Sm2Mn4Pt3Al5 (Cmcm)

The starting structure is that of Ca2Pt3Al9 (Cmcm), with Ca replaced by Sm, and the Al on one of its sites replaced by Mn.

VASP relaxed the atoms and the lattice in PBE, with PBE PAW potentials (Al, Mn_pv, Sm_3, Pt), a 520 eV cutoff, Gaussian smearing of 0.1 eV and 4×4×3 k-points along the computed cell's own vectors. The spins are collinear and spin–orbit coupling is left out, so no moment has an orbital part. An atom's moment is the part within a sphere round it, so the atoms' moments needn't add up to the cell's. In a test, such moments on V to Ni lay typically 0.2 to 0.4 μB from measured ordered moments. In a test, a search of spin orders like the one below ended with antiparallel spins for three in four known antiferromagnets, and with parallel ones for seven in eight ferromagnets.

Computing times, on virtual CPUs of a shared Intel Xeon server
Method | k-points | Work | Runs | Total CPU time
PBE (VASP) | 4×4×3 | 1 cell of 28 atoms, relaxed | 6 | 9.4 h
A total includes any relaxation, mostly from another method's geometry, and further runs for band edges, spin states, other properties or references, whose cells and meshes can differ.

The 4f electrons of Sm are frozen in the core, as in Sm³⁺, so no computed moment includes theirs. By Hund's rules the free ion has 0.71 μB, from spin and orbit together, and a crystal's field can lower that. The PBE formation energy is against the pure elements, each relaxed by the same method, and has no fitted corrections. In a test on known compounds, such values lay typically 0.05 eV per atom from measured enthalpies, and over 0.18 in one case of ten. It doesn't show whether the crystal is stable against other compounds.

Property | Method and value
Net spin moment of the 28-atom cell, without the 4f electrons of Sm | PBE gives 0.00 μB
Formation energy | PBE gives −0.543 eV/atom
Volume | PBE gives 17.31 Å³ per atom

In PBE the state given has antiparallel spins that cancel, and no gap or one of under 0.1 eV. Its spins started with sizes of 4 μB on Mn. The crystal was first relaxed from a start with parallel spins, and two other patterns of signs were then tried at that geometry. The lower lay 21 meV per atom of Mn below the first state, so it was relaxed in its turn and is the one given. The first had parallel spins, with a net moment of 28.42 μB for this cell. An order that wasn't tried may lie lower. The relaxation kept the symmetry of the atoms and their starting spins. Any distortions of under 0.02 Å were then averaged out.

The crystal is orthorhombic (Cmcm). Its 28-atom cell in POSCAR format:
Sm2Mn4Pt3Al5
1.0
6.6615 -3.9558 0
6.6615 3.9558 0
0 0 9.1948
Al Mn Sm Pt
10 8 4 6
Direct
0.6663 0.5443 0.25
0.3337 0.4557 0.75
0.5443 0.6663 0.75
0.4557 0.3337 0.25
0.6717 0.3283 0.5275
0.3283 0.6717 0.0275
0.3283 0.6717 0.4725
0.6717 0.3283 0.9725
0.8626 0.1374 0.25
0.1374 0.8626 0.75
0.9997 0.3385 0.0846
0.0003 0.6615 0.5846
0.3385 0.9997 0.9154
0.6615 0.0003 0.4154
0.0003 0.6615 0.9154
0.9997 0.3385 0.4154
0.6615 0.0003 0.0846
0.3385 0.9997 0.5846
0.0109 0.6749 0.25
0.9891 0.3251 0.75
0.6749 0.0109 0.75
0.3251 0.9891 0.25
0.3313 0.3313 0
0.6687 0.6687 0.5
0.6687 0.6687 0
0.3313 0.3313 0.5
0 0 0
0 0 0.5

Spin moments in μB, without the 4f electrons of Sm, in the same order of atoms:
PBE: 0.00 0.00 0.00 0.00 0.01 0.01 −0.01 −0.01 0.00 0.00 3.53 3.53 −3.53 −3.53 −3.53 −3.53 3.53 3.53 0.00 0.00 0.00 0.00 0.00 0.00 0.00 0.00 0.00 0.00